Relaxed structures: ScGa2AlN4

In ScGa2AlN4, one Al atom in 4 was replaced by Ge, Y or Sn. All runs used one cell of 32 atoms, in which the atoms and the lattice relaxed.

Ge substituting for Al in ScGa2AlN4 (P-42m), 1 in 4, relaxed in PBEsol (VASP):
{"group": "I-42m", "cell": {"a": 9.208, "c": 9.03}, "sites": [["Al", "2b", 0, 0, 0.5], ["Al", "4c", 0, 0.5, 0], ["Ga", "16j", 0.0019, 0.2514, 0.2512], ["Ge", "2a", 0, 0, 0], ["N", "8i", 0.1172, 0.1172, 0.8746], ["N", "8i", 0.1179, 0.1179, 0.3734], ["N", "16j", 0.1182, 0.3814, 0.6262], ["Sc", "8i", 0.2486, 0.2486, 0.5006]]}

Y substituting for Al in ScGa2AlN4 (P-42m), 1 in 4, relaxed in PBEsol (VASP):
{"group": "I-42m", "cell": {"a": 9.275, "c": 9.107}, "sites": [["Al", "2b", 0, 0, 0.5], ["Al", "4c", 0, 0.5, 0], ["Ga", "16j", 0.0021, 0.2557, 0.7465], ["N", "8i", 0.1157, 0.1157, 0.371], ["N", "8i", 0.1364, 0.1364, 0.8582], ["N", "16j", 0.1145, 0.381, 0.1238], ["Sc", "8i", 0.2441, 0.2441, 0.5006], ["Y", "2a", 0, 0, 0]]}

Sn substituting for Al in ScGa2AlN4 (P-42m), 1 in 4, relaxed in PBEsol (VASP):
{"group": "I-42m", "cell": {"a": 9.249, "c": 9.136}, "sites": [["Al", "2b", 0, 0, 0.5], ["Al", "4c", 0, 0.5, 0], ["Ga", "16j", 0.0013, 0.2546, 0.2543], ["N", "8i", 0.1176, 0.1176, 0.3739], ["N", "8i", 0.1288, 0.1288, 0.8615], ["N", "16j", 0.1161, 0.3814, 0.1249], ["Sc", "8i", 0.2466, 0.2466, 0.5022], ["Sn", "2a", 0, 0, 0]]}
